Relaxed structures from a DFT study of Bi on Ga's site in GaN (P63mc)

They can include metastable forms and reference structures, such as a clean host or a free molecule. Learned potentials proposed many of the starting structures, and made any amorphous part.

A periodic cell (BiGa35N36, charge +2), relaxed in r2SCAN:
72
Lattice="9.5516 0 0 4.7758 8.2719 0 0 0 10.3689" pbc="T T T"
Ga 3.267 1.857 0.015
Ga 6.307 1.861 0.016
Ga 4.779 4.596 0.003
Ga 7.909 4.652 0.017
Ga 11.204 4.657 0.016
Ga 6.391 7.278 0.018
Ga 12.728 7.286 0.017
Ga 9.561 7.357 0.004
N 4.777 4.592 1.947
N 9.554 7.35 1.946
N 3.184 1.835 1.951
N 6.373 1.837 1.952
N 7.961 4.592 1.952
N 11.145 4.592 1.951
N 6.368 7.351 1.953
N 12.741 7.353 1.953
N 9.556 1.838 2.114
Ga 4.779 0.909 2.6
Ga 3.192 3.677 2.602
Ga 6.362 3.678 2.603
Ga 4.777 6.423 2.603
Ga 7.97 6.436 2.602
Ga 11.14 6.437 2.601
Ga 1.658 0.879 2.658
Ga 7.9 0.882 2.658
Ga 9.553 3.749 2.659
N 4.784 0.92 4.54
N 3.193 3.68 4.542
N 6.37 3.68 4.543
N 4.782 6.432 4.543
N 7.968 6.437 4.54
N 11.149 6.438 4.54
N 1.605 0.918 4.58
N 7.963 0.919 4.58
N 9.559 3.687 4.58
Ga 6.359 1.85 5.182
Ga 9.56 1.842 5.185
Ga 3.208 1.851 5.182
Ga 4.781 4.597 5.188
Ga 7.948 4.607 5.181
Ga 11.168 4.609 5.181
Ga 6.373 7.335 5.181
Ga 12.743 7.337 5.183
Ga 9.558 7.356 5.181
N 3.199 1.843 7.13
N 6.36 1.845 7.13
N 4.777 4.592 7.142
N 7.948 4.602 7.128
N 11.159 4.602 7.13
N 6.37 7.334 7.129
N 12.741 7.337 7.131
N 9.555 7.351 7.131
N 9.557 1.838 7.171
Ga 1.627 0.896 7.675
Ga 7.934 0.901 7.678
Ga 9.553 3.714 7.673
Ga 4.78 0.912 7.76
Ga 3.19 3.677 7.766
Ga 6.365 3.678 7.766
Ga 4.779 6.425 7.767
Ga 7.967 6.435 7.758
Ga 11.143 6.437 7.76
N 1.731 0.835 9.668
N 4.789 0.91 9.715
N 7.851 0.852 9.67
N 3.184 3.674 9.728
N 6.377 3.677 9.727
N 9.552 3.839 9.667
N 4.783 6.437 9.727
N 7.979 6.444 9.714
N 11.145 6.447 9.715
Bi 9.57 1.848 10.358

A periodic cell (BiGa35N36), relaxed in r2SCAN:
72
Lattice="9.5516 0 0 4.7758 8.2719 0 0 0 10.3689" pbc="T T T"
Bi 9.564 1.828 0.044
N 3.173 1.832 1.936
N 6.375 1.832 1.936
N 4.774 4.595 1.935
N 7.967 4.589 1.942
N 11.133 4.59 1.938
N 6.366 7.364 1.939
N 9.55 7.351 1.931
N 12.734 7.364 1.935
N 9.552 1.842 2.397
Ga 4.774 0.915 2.572
Ga 3.18 3.675 2.574
Ga 6.368 3.674 2.575
Ga 4.773 6.436 2.574
Ga 7.959 6.434 2.573
Ga 11.14 6.435 2.573
Ga 1.628 0.898 2.682
Ga 7.922 0.899 2.679
Ga 9.55 3.721 2.686
N 4.778 0.918 4.517
N 3.19 3.682 4.52
N 6.366 3.681 4.522
N 4.777 6.432 4.52
N 7.964 6.437 4.519
N 11.143 6.438 4.519
N 1.632 0.901 4.615
N 7.926 0.902 4.613
N 9.554 3.724 4.62
Ga 9.555 1.841 5.136
Ga 3.212 1.852 5.177
Ga 6.345 1.851 5.177
Ga 4.778 4.598 5.17
Ga 7.94 4.614 5.181
Ga 11.168 4.615 5.181
Ga 6.373 7.329 5.178
Ga 12.734 7.33 5.177
Ga 9.553 7.355 5.165
N 9.548 1.833 7.126
N 3.205 1.854 7.109
N 6.339 1.853 7.109
N 4.773 4.593 7.126
N 7.931 4.604 7.114
N 11.166 4.604 7.114
N 6.362 7.318 7.109
N 9.547 7.349 7.12
N 12.735 7.319 7.109
Ga 1.623 0.897 7.676
Ga 7.923 0.898 7.676
Ga 9.549 3.707 7.681
Ga 4.772 0.916 7.765
Ga 3.185 3.676 7.765
Ga 6.361 3.675 7.765
Ga 4.772 6.428 7.764
Ga 7.956 6.431 7.769
Ga 11.139 6.431 7.766
N 1.821 0.793 9.58
N 7.749 0.8 9.584
N 9.556 3.918 9.591
N 4.781 0.91 9.71
N 3.187 3.677 9.723
N 6.371 3.675 9.723
N 4.777 6.439 9.721
N 7.966 6.432 9.715
N 11.137 6.437 9.711
Ga 3.233 1.832 10.347
Ga 6.328 1.831 10.346
Ga 6.397 7.322 10.35
Ga 12.709 7.323 10.346
Ga 9.552 7.353 10.347
Ga 4.779 4.599 10.356
Ga 7.947 4.63 10.353
Ga 11.163 4.637 10.35

A periodic cell (BiGa35N36, charge +1, atomic moments summing to 0.7 μB), relaxed in r2SCAN:
72
Lattice="9.5516 0 0 4.7758 8.2719 0 0 0 10.3689" pbc="T T T"
Ga 3.255 1.844 0.003
Ga 6.319 1.846 0.005
Bi 9.57 1.848 0.012
Ga 7.928 4.646 0.006
Ga 11.186 4.652 0.004
Ga 6.397 7.298 0.006
Ga 12.72 7.304 0.005
N 3.181 1.833 1.95
N 4.777 4.593 1.942
N 9.554 7.35 1.943
N 6.375 1.834 1.951
N 7.965 4.591 1.953
N 11.141 4.591 1.95
N 6.369 7.356 1.953
N 12.739 7.356 1.951
N 9.554 1.837 2.244
Ga 4.779 0.911 2.591
Ga 3.189 3.676 2.591
Ga 6.365 3.676 2.593
Ga 4.777 6.427 2.593
Ga 7.967 6.435 2.592
Ga 11.141 6.436 2.591
Ga 1.645 0.887 2.673
Ga 7.912 0.889 2.671
Ga 9.554 3.734 2.673
N 4.784 0.919 4.534
N 3.193 3.68 4.534
N 6.371 3.68 4.536
N 4.782 6.432 4.536
N 7.968 6.437 4.534
N 11.149 6.439 4.534
N 1.614 0.913 4.6
N 7.954 0.914 4.599
N 9.559 3.697 4.601
Ga 6.357 1.85 5.184
Ga 9.559 1.841 5.189
Ga 3.211 1.851 5.183
Ga 4.782 4.597 5.183
Ga 7.947 4.609 5.184
Ga 11.17 4.611 5.184
Ga 6.375 7.333 5.184
Ga 12.742 7.335 5.184
Ga 9.558 7.355 5.178
N 3.204 1.848 7.123
N 6.355 1.848 7.124
N 4.778 4.593 7.137
N 7.942 4.603 7.123
N 11.165 4.604 7.123
N 6.369 7.328 7.123
N 12.741 7.331 7.124
N 9.554 7.351 7.13
N 9.556 1.838 7.167
Ga 1.631 0.895 7.688
Ga 7.93 0.899 7.691
Ga 9.554 3.717 7.688
Ga 4.78 0.915 7.766
Ga 3.19 3.676 7.77
Ga 6.366 3.677 7.77
Ga 4.778 6.427 7.77
Ga 7.965 6.433 7.766
Ga 11.145 6.435 7.766
N 1.791 0.805 9.631
N 7.795 0.822 9.637
N 9.555 3.904 9.631
N 4.788 0.911 9.716
N 3.186 3.675 9.73
N 6.377 3.676 9.729
N 4.782 6.438 9.729
N 7.975 6.44 9.717
N 11.144 6.446 9.716
Ga 4.781 4.597 10.366
Ga 9.559 7.356 10.364

A periodic cell (BiGa69N70, charge +2), relaxed in r2SCAN:
140
Lattice="9.5516 5.5146 -5.1844 3.1839 11.0292 5.1844 11.1435 -2.7573 5.1844" pbc="T T T"
N 7.958 4.595 -3.231
N 11.141 4.599 -3.23
N 9.552 7.353 -3.082
Ga 6.357 3.665 -2.583
Ga 9.551 3.671 -2.58
Ga 7.894 6.396 -2.533
Ga 11.211 6.398 -2.529
N 1.732 0.841 -0.693
N 6.369 3.674 -0.635
N 9.549 3.68 -0.637
N 12.728 3.677 -0.642
N 15.893 3.667 -0.646
N 7.955 6.429 -0.617
N 11.151 6.43 -0.613
N 14.328 6.434 -0.633
N 9.553 9.196 -0.613
N 12.738 9.191 -0.629
N 11.145 11.946 -0.633
Ga 6.389 1.839 0.006
Ga 9.546 1.841 -0.013
Ga 12.743 1.842 -0.017
Ga 3.283 1.859 0.023
Ga 4.791 4.603 0.01
Ga 7.959 4.587 0.015
Ga 11.14 4.585 0.013
Ga 14.307 4.597 0.003
Ga 17.416 4.613 0.017
Ga 6.361 7.355 0.015
Ga 9.552 7.352 0.014
Ga 12.743 7.36 0.021
Ga 15.909 7.363 0.008
Ga 7.95 10.111 0.013
Ga 11.155 10.112 0.021
Ga 14.331 10.111 0.011
Ga 12.739 12.852 0.008
N 9.539 1.85 1.944
N 12.752 1.852 1.942
N 4.771 -0.915 1.951
N 3.186 1.841 1.959
N 6.369 1.84 1.958
N 15.921 1.839 1.956
N 1.596 4.596 1.959
N 4.774 4.595 1.958
N 7.955 4.596 1.958
N 11.143 4.595 1.958
N 14.33 4.599 1.951
N 17.509 4.594 1.954
N 6.367 7.348 1.958
N 19.104 7.349 1.955
N 9.551 7.352 1.954
N 12.738 7.355 1.964
N 15.925 7.353 1.958
N 7.959 10.109 1.958
N 11.147 10.111 1.964
N 14.33 10.111 1.964
N 17.512 10.11 1.955
N 9.556 12.867 1.951
N 12.739 12.872 1.958
N 15.92 12.868 1.955
Ga 11.146 0.965 2.495
Ga 4.791 0.915 2.604
Ga 7.957 0.922 2.586
Ga 14.332 0.921 2.586
Ga 3.194 3.682 2.614
Ga 6.367 3.679 2.6
Ga 9.546 3.691 2.589
Ga 12.738 3.692 2.589
Ga 15.904 3.673 2.601
Ga 4.778 6.432 2.6
Ga 7.961 6.434 2.593
Ga 11.143 6.436 2.592
Ga 14.33 6.436 2.592
Ga 17.506 6.436 2.605
Ga 6.378 9.179 2.589
Ga 9.553 9.189 2.592
Ga 12.739 9.193 2.6
Ga 15.92 9.193 2.597
Ga 19.101 9.203 2.596
Ga 7.974 11.943 2.588
Ga 11.147 11.949 2.592
Ga 14.33 11.948 2.597
Ga 17.514 11.95 2.587
Ga 15.928 14.698 2.595
Ga 20.698 6.509 2.656
N 9.417 -1.917 4.488
N 7.964 0.916 4.547
N 14.327 0.917 4.548
N 11.147 1.076 4.492
N 9.548 3.7 4.543
N 12.745 3.703 4.542
N 15.92 3.676 4.549
N 4.778 6.432 4.55
N 7.966 6.435 4.543
N 11.144 6.435 4.542
N 14.333 6.435 4.542
N 17.514 6.427 4.548
N 3.184 9.194 4.547
N 6.387 9.173 4.541
N 9.554 9.188 4.542
N 19.102 9.181 4.543
N 7.988 11.94 4.542
N 11.149 11.949 4.542
N 17.513 11.948 4.54
N 20.674 11.927 4.539
N 6.369 3.677 4.55
N 12.737 9.19 4.559
N 15.92 9.191 4.558
N 14.329 11.947 4.558
Bi 11.147 -0.92 5.166
Ga 9.489 1.909 5.204
Ga 12.803 1.913 5.207
Ga 7.949 4.611 5.187
Ga 11.144 4.61 5.186
Ga 14.34 4.612 5.191
Ga 6.377 7.335 5.187
Ga 12.736 7.343 5.167
Ga 15.92 7.346 5.171
Ga 9.556 7.354 5.18
Ga 4.806 10.02 5.203
Ga 7.973 10.102 5.185
Ga 11.136 10.114 5.166
Ga 14.326 10.108 5.176
Ga 17.519 10.114 5.168
Ga 20.688 10.091 5.187
Ga 22.255 12.775 5.201
Ga 19.093 12.86 5.188
N 11.145 4.589 7.136
N 14.33 4.596 7.142
N 12.733 7.334 7.126
N 15.924 7.336 7.128
N 9.552 7.353 7.133
N 11.126 10.117 7.126
N 17.532 10.117 7.126
N 14.33 10.111 7.178
Ga 12.697 9.169 7.676
Ga 15.961 9.17 7.679
Ga 12.74 3.691 7.789
Ga 11.132 6.425 7.769
Ga 14.329 6.43 7.77
Ga 9.538 9.185 7.768

A periodic cell (BiGa69N70), relaxed in r2SCAN:
140
Lattice="9.5516 5.5146 -5.1844 3.1839 11.0292 5.1844 11.1435 -2.7573 5.1844" pbc="T T T"
N 7.954 4.6 -3.233
N 11.141 4.605 -3.231
N 9.55 7.352 -2.829
Ga 6.364 3.67 -2.589
Ga 9.55 3.686 -2.591
Ga 7.918 6.41 -2.5
Ga 11.181 6.412 -2.496
N 6.367 3.673 -0.635
N 9.545 3.686 -0.639
N 12.716 3.674 -0.648
N 15.857 3.668 -0.645
N 7.927 6.414 -0.566
N 11.181 6.413 -0.562
N 14.333 6.436 -0.632
N 9.554 9.234 -0.562
N 12.732 9.188 -0.63
N 11.149 11.95 -0.632
Ga 3.262 1.828 0.001
Ga 6.398 1.84 0.01
Ga 9.552 1.845 -0.017
Ga 12.747 1.842 -0.021
Ga 4.779 4.596 0.005
Ga 7.951 4.583 0.031
Ga 11.139 4.578 0.03
Ga 14.294 4.596 0.001
Ga 17.432 4.582 -0.006
Ga 6.353 7.351 0.031
Ga 9.554 7.354 -0.027
Ga 12.753 7.358 0.032
Ga 15.923 7.355 0.003
Ga 7.944 10.114 0.03
Ga 11.157 10.122 0.033
Ga 14.323 10.107 0.007
Ga 12.74 12.869 0.003
N 4.769 -0.915 1.949
N 9.532 1.852 1.927
N 12.76 1.854 1.923
N 9.552 7.354 1.945
N 3.18 1.835 1.959
N 6.368 1.842 1.962
N 15.923 1.841 1.954
N 1.587 4.595 1.959
N 4.772 4.593 1.958
N 7.954 4.591 1.974
N 11.141 4.585 1.973
N 14.325 4.601 1.95
N 17.512 4.589 1.952
N 19.11 7.347 1.952
N 6.361 7.351 1.973
N 12.745 7.359 1.976
N 15.929 7.354 1.955
N 7.949 10.113 1.974
N 11.154 10.116 1.976
N 14.329 10.111 1.958
N 17.51 10.112 1.955
N 9.555 12.864 1.95
N 12.741 12.876 1.956
N 15.92 12.865 1.955
Ga 11.147 0.971 2.524
Ga 4.78 0.918 2.599
Ga 7.961 0.918 2.586
Ga 14.329 0.92 2.585
Ga 3.18 3.674 2.601
Ga 6.364 3.677 2.604
Ga 9.545 3.678 2.606
Ga 12.74 3.681 2.601
Ga 15.912 3.677 2.596
Ga 4.774 6.43 2.604
Ga 7.965 6.437 2.59
Ga 11.14 6.435 2.584
Ga 14.336 6.434 2.593
Ga 17.518 6.428 2.593
Ga 6.365 9.185 2.607
Ga 9.551 9.187 2.585
Ga 12.742 9.196 2.608
Ga 15.921 9.193 2.595
Ga 19.102 9.19 2.587
Ga 14.33 11.949 2.595
Ga 7.966 11.95 2.601
Ga 11.148 11.957 2.593
Ga 17.517 11.952 2.586
Ga 15.918 14.705 2.587
Ga 20.695 6.478 2.688
N 9.3 -1.984 4.424
N 11.149 1.199 4.43
N 5.027 11.809 4.427
N 7.967 0.915 4.546
N 14.325 0.916 4.547
N 12.762 3.729 4.55
N 15.917 3.676 4.55
N 7.967 6.436 4.544
N 11.144 6.438 4.536
N 14.341 6.442 4.536
N 17.518 6.421 4.545
N 3.185 9.198 4.546
N 9.557 9.187 4.536
N 15.921 9.193 4.55
N 19.094 9.174 4.537
N 8.021 11.944 4.55
N 17.512 11.947 4.531
N 20.659 11.897 4.54
N 11.159 11.954 4.537
N 6.363 3.677 4.555
N 9.529 3.722 4.552
N 4.776 6.427 4.555
N 6.398 9.146 4.553
N 12.742 9.194 4.558
N 14.332 11.947 4.55
Bi 11.141 -0.926 5.214
Ga 9.527 1.903 5.182
Ga 12.766 1.909 5.186
Ga 7.946 4.615 5.188
Ga 11.144 4.608 5.18
Ga 14.344 4.619 5.194
Ga 6.378 7.33 5.187
Ga 12.739 7.343 5.161
Ga 15.927 7.348 5.168
Ga 9.558 7.356 5.177
Ga 4.821 10.056 5.183
Ga 7.971 10.104 5.18
Ga 11.138 10.117 5.161
Ga 14.331 10.111 5.192
Ga 17.521 10.117 5.163
Ga 20.68 10.081 5.185
Ga 22.237 12.805 5.179
Ga 19.095 12.862 5.182
N 11.143 4.588 7.133
N 14.331 4.594 7.146
N 12.733 7.324 7.105
N 15.921 7.329 7.111
N 9.555 7.354 7.131
N 11.118 10.123 7.105
N 17.537 10.124 7.107
N 14.329 10.112 7.166
Ga 12.689 9.165 7.704
Ga 15.967 9.168 7.709
Ga 12.737 3.681 7.784
Ga 11.139 6.425 7.773
Ga 14.326 6.436 7.771
Ga 9.541 9.191 7.773

A periodic cell (BiGa69N70, charge +1, atomic moments summing to 0.7 μB), relaxed in r2SCAN:
140
Lattice="9.5516 5.5146 -5.1844 3.1839 11.0292 5.1844 11.1435 -2.7573 5.1844" pbc="T T T"
N 7.955 4.596 -3.23
N 11.141 4.601 -3.229
N 9.55 7.352 -2.971
Ga 6.36 3.667 -2.584
Ga 9.55 3.677 -2.585
Ga 7.905 6.403 -2.519
Ga 11.194 6.405 -2.514
N 6.369 3.675 -0.633
N 9.547 3.683 -0.637
N 12.722 3.677 -0.643
N 15.873 3.667 -0.644
N 7.946 6.424 -0.594
N 11.161 6.424 -0.589
N 14.329 6.435 -0.631
N 9.553 9.21 -0.589
N 12.735 9.19 -0.629
N 11.147 11.947 -0.631
Ga 3.275 1.844 0.014
Ga 6.394 1.84 0.009
Ga 9.549 1.844 -0.014
Ga 12.744 1.842 -0.017
Ga 4.785 4.6 0.009
Ga 7.956 4.587 0.023
Ga 11.139 4.583 0.021
Ga 14.301 4.597 0.004
Ga 17.422 4.597 0.007
Ga 6.359 7.354 0.023
Ga 9.553 7.353 0.007
Ga 12.747 7.359 0.026
Ga 15.916 7.359 0.007
Ga 7.947 10.112 0.021
Ga 11.155 10.116 0.026
Ga 14.327 10.109 0.01
Ga 12.74 12.86 0.007
N 9.535 1.853 1.936
N 12.755 1.854 1.934
N 4.769 -0.915 1.951
N 3.183 1.838 1.961
N 6.368 1.841 1.961
N 15.921 1.839 1.957
N 1.591 4.595 1.961
N 4.773 4.594 1.959
N 7.953 4.595 1.965
N 11.142 4.592 1.965
N 14.328 4.6 1.952
N 17.509 4.592 1.955
N 6.364 7.348 1.965
N 19.106 7.349 1.955
N 9.552 7.353 1.956
N 12.742 7.357 1.97
N 15.926 7.354 1.958
N 7.956 10.111 1.965
N 11.15 10.114 1.97
N 14.33 10.112 1.962
N 17.511 10.111 1.956
N 9.556 12.866 1.952
N 12.74 12.873 1.958
N 15.92 12.867 1.956
Ga 11.145 0.97 2.513
Ga 4.785 0.917 2.603
Ga 7.959 0.921 2.588
Ga 14.329 0.921 2.587
Ga 3.187 3.678 2.608
Ga 6.366 3.678 2.603
Ga 9.545 3.688 2.597
Ga 12.739 3.687 2.595
Ga 15.907 3.675 2.601
Ga 4.776 6.431 2.603
Ga 7.961 6.435 2.595
Ga 11.143 6.436 2.592
Ga 14.332 6.435 2.594
Ga 17.511 6.433 2.6
Ga 6.374 9.18 2.596
Ga 9.553 9.19 2.592
Ga 12.741 9.194 2.604
Ga 15.921 9.194 2.598
Ga 19.101 9.197 2.593
Ga 7.971 11.947 2.595
Ga 14.33 11.948 2.598
Ga 11.147 11.953 2.594
Ga 17.515 11.951 2.589
Ga 15.923 14.702 2.593
Ga 20.695 6.492 2.67
N 9.35 -1.956 4.458
N 7.965 0.916 4.548
N 14.326 0.917 4.549
N 11.148 1.156 4.459
N 9.538 3.715 4.547
N 12.754 3.718 4.547
N 7.966 6.436 4.546
N 11.145 6.438 4.541
N 14.337 6.439 4.541
N 17.516 6.425 4.547
N 3.184 9.195 4.548
N 6.395 9.158 4.546
N 9.557 9.188 4.541
N 19.098 9.178 4.541
N 4.985 11.831 4.459
N 8.007 11.942 4.546
N 17.511 11.947 4.537
N 20.665 11.912 4.541
N 11.154 11.952 4.541
N 6.367 3.678 4.553
N 15.919 3.676 4.551
N 4.777 6.43 4.553
N 12.74 9.193 4.559
N 15.921 9.192 4.555
N 14.33 11.947 4.555
Bi 11.145 -0.92 5.179
Ga 9.507 1.909 5.193
Ga 12.786 1.913 5.198
Ga 7.948 4.613 5.189
Ga 11.145 4.61 5.184
Ga 14.342 4.617 5.194
Ga 6.378 7.333 5.189
Ga 12.738 7.345 5.167
Ga 15.923 7.348 5.171
Ga 9.557 7.355 5.182
Ga 4.816 10.035 5.193
Ga 7.973 10.103 5.184
Ga 11.138 10.116 5.167
Ga 14.329 10.111 5.187
Ga 17.52 10.115 5.167
Ga 20.684 10.086 5.188
Ga 22.244 12.789 5.192
Ga 19.092 12.861 5.187
N 11.144 4.588 7.135
N 14.33 4.595 7.145
N 12.733 7.329 7.119
N 15.924 7.332 7.121
N 9.552 7.353 7.134
N 11.122 10.119 7.118
N 17.535 10.12 7.118
N 14.33 10.112 7.174
Ga 12.694 9.168 7.694
Ga 15.965 9.168 7.698
Ga 12.738 3.686 7.788
Ga 11.134 6.424 7.772
Ga 14.328 6.432 7.772
Ga 9.538 9.188 7.772

A periodic cell (BiGa35N36, charge +2), relaxed in HSE06:
72
Lattice="9.5516 0 0 4.7758 8.2719 0 0 0 10.3689" pbc="T T T"
Ga 3.263 1.858 0.016
Ga 6.309 1.861 0.016
Ga 4.78 4.595 0.001
Ga 7.911 4.65 0.018
Ga 11.202 4.653 0.017
Ga 6.39 7.282 0.018
Ga 12.729 7.287 0.016
Ga 9.561 7.357 0.006
N 4.777 4.592 1.946
N 9.554 7.351 1.949
N 3.182 1.835 1.952
N 6.374 1.837 1.953
N 7.962 4.591 1.953
N 11.144 4.591 1.952
N 6.368 7.352 1.953
N 12.741 7.353 1.953
N 9.555 1.837 2.082
Ga 4.779 0.911 2.6
Ga 3.192 3.678 2.601
Ga 6.362 3.679 2.602
Ga 4.778 6.422 2.602
Ga 7.969 6.436 2.601
Ga 11.14 6.436 2.6
Ga 1.655 0.881 2.655
Ga 7.902 0.882 2.654
Ga 9.553 3.746 2.656
N 4.784 0.921 4.54
N 3.193 3.68 4.542
N 6.372 3.681 4.543
N 4.783 6.432 4.543
N 7.969 6.438 4.541
N 11.151 6.438 4.541
N 1.604 0.918 4.577
N 7.965 0.92 4.576
N 9.559 3.684 4.577
Ga 3.207 1.85 5.18
Ga 9.56 1.841 5.186
Ga 6.36 1.851 5.18
Ga 4.782 4.597 5.185
Ga 7.949 4.607 5.179
Ga 11.167 4.608 5.18
Ga 6.374 7.335 5.18
Ga 12.744 7.337 5.181
Ga 9.56 7.356 5.18
N 3.198 1.842 7.131
N 6.361 1.844 7.131
N 4.777 4.593 7.14
N 7.949 4.601 7.129
N 11.157 4.601 7.131
N 6.37 7.336 7.13
N 12.74 7.339 7.131
N 9.555 7.351 7.133
N 9.556 1.838 7.173
Ga 1.626 0.898 7.677
Ga 7.935 0.901 7.68
Ga 9.553 3.712 7.676
Ga 4.78 0.913 7.759
Ga 3.19 3.677 7.766
Ga 6.365 3.678 7.766
Ga 4.779 6.426 7.766
Ga 7.968 6.436 7.757
Ga 11.143 6.436 7.759
N 1.704 0.852 9.68
N 4.787 0.912 9.717
N 7.872 0.865 9.681
N 3.183 3.674 9.729
N 6.378 3.677 9.728
N 9.553 3.807 9.68
N 4.784 6.438 9.728
N 7.978 6.443 9.716
N 11.145 6.445 9.717
Bi 9.566 1.846 10.36

A periodic cell (BiGa35N36, charge +1, net moment 1 μB), relaxed in HSE06:
72
Lattice="9.5516 0 0 4.7758 8.2719 0 0 0 10.3689" pbc="T T T"
Ga 3.25 1.843 0.004
Ga 6.322 1.845 0.004
Bi 9.569 1.846 0.015
Ga 7.932 4.643 0.006
Ga 11.183 4.647 0.004
Ga 6.396 7.302 0.006
Ga 12.721 7.307 0.004
N 4.778 4.593 1.944
N 9.554 7.351 1.945
N 3.18 1.833 1.951
N 6.376 1.834 1.952
N 7.966 4.59 1.954
N 11.141 4.59 1.951
N 6.369 7.356 1.954
N 12.739 7.357 1.952
N 9.554 1.837 2.216
Ga 4.779 0.912 2.591
Ga 3.189 3.676 2.59
Ga 6.366 3.676 2.592
Ga 4.778 6.428 2.592
Ga 7.967 6.435 2.592
Ga 11.142 6.435 2.591
Ga 1.642 0.889 2.67
Ga 7.915 0.89 2.669
Ga 9.554 3.731 2.671
N 4.784 0.919 4.535
N 3.194 3.68 4.535
N 6.372 3.681 4.537
N 4.783 6.432 4.537
N 7.97 6.438 4.535
N 11.149 6.438 4.535
N 1.614 0.913 4.598
N 7.954 0.914 4.597
N 9.559 3.696 4.598
Ga 9.559 1.841 5.185
Ga 3.21 1.851 5.182
Ga 6.357 1.85 5.183
Ga 4.782 4.597 5.181
Ga 7.948 4.61 5.182
Ga 11.169 4.61 5.182
Ga 6.376 7.333 5.182
Ga 12.742 7.335 5.183
Ga 9.559 7.356 5.179
N 3.204 1.848 7.124
N 6.354 1.848 7.125
N 4.778 4.593 7.137
N 7.943 4.603 7.123
N 11.165 4.604 7.124
N 6.369 7.329 7.123
N 12.74 7.332 7.125
N 9.554 7.351 7.133
N 9.556 1.837 7.167
Ga 1.63 0.896 7.688
Ga 7.93 0.899 7.692
Ga 9.554 3.717 7.688
Ga 4.779 0.915 7.767
Ga 3.19 3.677 7.77
Ga 6.366 3.677 7.769
Ga 4.778 6.427 7.769
Ga 7.964 6.433 7.767
Ga 11.145 6.434 7.767
N 1.77 0.819 9.639
N 7.814 0.833 9.645
N 9.556 3.877 9.639
N 4.787 0.912 9.719
N 3.186 3.675 9.73
N 6.378 3.676 9.73
N 4.782 6.439 9.73
N 7.973 6.439 9.72
N 11.146 6.443 9.719
Ga 4.781 4.597 10.366
Ga 9.559 7.355 10.364

A periodic cell (BiGa35N36), relaxed in HSE06:
72
Lattice="9.5516 0 0 4.7758 8.2719 0 0 0 10.3689" pbc="T T T"
Bi 9.558 1.828 0.044
N 3.173 1.831 1.938
N 6.375 1.831 1.938
N 4.774 4.595 1.934
N 7.967 4.589 1.943
N 11.133 4.59 1.94
N 6.366 7.364 1.941
N 9.549 7.351 1.932
N 12.733 7.364 1.938
N 9.551 1.841 2.381
Ga 4.774 0.915 2.571
Ga 3.181 3.675 2.57
Ga 6.368 3.674 2.572
Ga 4.773 6.436 2.571
Ga 7.959 6.434 2.572
Ga 11.14 6.435 2.572
Ga 1.625 0.899 2.681
Ga 7.925 0.9 2.678
Ga 9.55 3.718 2.683
N 4.779 0.917 4.517
N 3.19 3.682 4.519
N 6.367 3.681 4.521
N 4.778 6.432 4.519
N 7.965 6.437 4.519
N 11.143 6.438 4.519
N 1.632 0.901 4.615
N 7.927 0.901 4.613
N 9.555 3.722 4.618
Ga 9.554 1.841 5.139
Ga 3.212 1.851 5.176
Ga 6.346 1.85 5.176
Ga 4.778 4.598 5.167
Ga 7.942 4.614 5.179
Ga 11.167 4.614 5.179
Ga 6.374 7.329 5.177
Ga 12.734 7.33 5.176
Ga 9.553 7.355 5.166
N 9.548 1.834 7.134
N 3.206 1.854 7.109
N 6.339 1.853 7.109
N 4.774 4.593 7.124
N 7.931 4.605 7.114
N 11.168 4.605 7.113
N 6.363 7.32 7.11
N 9.548 7.35 7.122
N 12.735 7.319 7.109
Ga 1.626 0.897 7.678
Ga 7.921 0.896 7.678
Ga 9.55 3.711 7.682
Ga 4.773 0.916 7.766
Ga 3.186 3.677 7.764
Ga 6.361 3.676 7.763
Ga 4.773 6.427 7.763
Ga 7.957 6.431 7.769
Ga 11.14 6.432 7.766
N 1.802 0.806 9.587
N 7.761 0.807 9.589
N 9.556 3.897 9.597
N 4.779 0.912 9.713
N 3.185 3.677 9.723
N 6.373 3.674 9.722
N 4.777 6.441 9.721
N 7.964 6.432 9.717
N 11.138 6.436 9.714
Ga 3.229 1.831 10.348
Ga 6.329 1.829 10.348
Ga 12.708 7.325 10.348
Ga 9.552 7.352 10.347
Ga 4.779 4.599 10.354
Ga 7.95 4.629 10.353
Ga 11.159 4.634 10.351
Ga 6.396 7.326 10.351

A periodic cell (BiGa35N36, charge +2), relaxed in DD-RSH-CAM:
72
Lattice="9.5516 0 0 4.7758 8.2719 0 0 0 10.3689" pbc="T T T"
Ga 3.262 1.857 0.015
Ga 6.309 1.861 0.015
Ga 4.78 4.595 0
Ga 7.912 4.649 0.017
Ga 11.202 4.652 0.016
Ga 6.39 7.283 0.017
Ga 12.729 7.288 0.016
Ga 9.561 7.357 0.005
N 4.777 4.592 1.946
N 9.554 7.351 1.95
N 3.182 1.835 1.952
N 6.374 1.837 1.953
N 7.962 4.591 1.954
N 11.143 4.59 1.953
N 6.368 7.352 1.954
N 12.741 7.353 1.953
N 9.555 1.837 2.079
Ga 4.779 0.911 2.599
Ga 3.192 3.678 2.6
Ga 6.362 3.679 2.601
Ga 4.778 6.423 2.602
Ga 7.969 6.436 2.6
Ga 11.14 6.436 2.6
Ga 1.655 0.881 2.655
Ga 7.903 0.883 2.653
Ga 9.553 3.746 2.655
N 4.785 0.921 4.541
N 3.193 3.68 4.543
N 6.372 3.681 4.543
N 4.784 6.433 4.544
N 7.969 6.438 4.541
N 11.151 6.438 4.541
N 1.604 0.919 4.578
N 7.965 0.92 4.577
N 9.559 3.684 4.578
Ga 3.207 1.85 5.18
Ga 9.56 1.841 5.186
Ga 6.36 1.851 5.18
Ga 4.782 4.597 5.184
Ga 7.949 4.607 5.179
Ga 11.167 4.607 5.18
Ga 6.374 7.336 5.179
Ga 12.744 7.337 5.18
Ga 9.56 7.356 5.179
N 3.198 1.842 7.132
N 6.361 1.844 7.132
N 4.777 4.592 7.141
N 7.95 4.601 7.13
N 11.157 4.601 7.131
N 6.37 7.336 7.13
N 12.74 7.339 7.132
N 9.555 7.351 7.133
N 9.556 1.838 7.174
Ga 1.625 0.898 7.677
Ga 7.936 0.902 7.68
Ga 9.553 3.712 7.676
Ga 4.78 0.913 7.758
Ga 3.19 3.677 7.765
Ga 6.366 3.678 7.765
Ga 4.779 6.426 7.765
Ga 7.968 6.436 7.757
Ga 11.143 6.436 7.758
N 1.701 0.854 9.682
N 4.787 0.912 9.717
N 7.874 0.866 9.683
N 3.183 3.674 9.729
N 6.379 3.677 9.729
N 9.553 3.804 9.681
N 4.784 6.438 9.729
N 7.978 6.444 9.717
N 11.145 6.445 9.717
Bi 9.566 1.846 10.36
